Ga2Al5PAs6 (Cm)

Ga2Al5PAs6 was derived from In2Al5PAs6 (Cm; itself made from AlAs by substitution) by replacing In by Ga.

We optimised the atoms and lattice with plane-wave PBE in Quantum ESPRESSO, keeping the symmetry. We then ran the hybrid HSE06@PBE (GPAW) and PBEsol (VASP) on the result. For comparison we relaxed it with the machine-learned potential PET-OMAD-S.

Computing times, on virtual CPUs of a shared server
Method | k-points | One run
PBE (Quantum ESPRESSO) | 7×7×2 | 4.9 min on 16 CPUs
PBEsol (VASP) | 7×7×2 | not given
HSE06@PBE (GPAW) | 4×4×1 | not given
PET-OMAD-S | n/a | under 1 s on 1 CPU
One run is the wall time to compute the 14-atom cell from scratch, at fixed geometry with those k-points, plus any analysis of its bands, orbitals and charges, which differs between methods.

The formation energy's elemental references include orthorhombic P.

Property | Method and value
Band gap (eV) | PBE gives 1.35, HSE06@PBE gives 2.08, PBEsol gives 1.29
Formation energy (eV/atom) | PBE gives −0.465, PET-OMAD-S gives −0.413
Volume per atom (Å³) | PBE gives 23.20, PET-OMAD-S gives 22.48
Bulk modulus (GPa) | PET-OMAD-S gives 68
Harmonic-mean hole mass (m_e) | PBEsol gives 0.22

In PBE the gap is direct; the valence edge is mainly As p.

At 0 K, PET-OMAD-S finds no imaginary vibration in a supercell of 56 atoms.

data_Ga2Al5PAs6
_symmetry_space_group_name_H-M 'Cm'
_symmetry_Int_Tables_number 8
_cell_length_a 13.378
_cell_length_b 4.036
_cell_length_c 12.092
_cell_angle_alpha 90
_cell_angle_beta 95.73
_cell_angle_gamma 90
loop_
_atom_site_label
_atom_site_fract_x
_atom_site_fract_y
_atom_site_fract_z
Al1 0.2852 0 0.1458
Al2 0.5698 0 0.2867
Al3 0.856 0 0.4351
Al4 0.1485 0 0.5704
Al5 0.427 0 0.7078
P1 0.3219 0 0.5351
As1 0.4632 0 0.107
As2 0.7498 0 0.2543
As3 0.0347 0 0.3951
As4 0.608 0 0.6758
As5 0.8931 0 0.8168
As6 0.1793 0 0.9657
Ga1 0.9992 0 0.9979
Ga2 0.7144 0 0.8565

Ga has 4 As at 2.48 to 2.49 Å.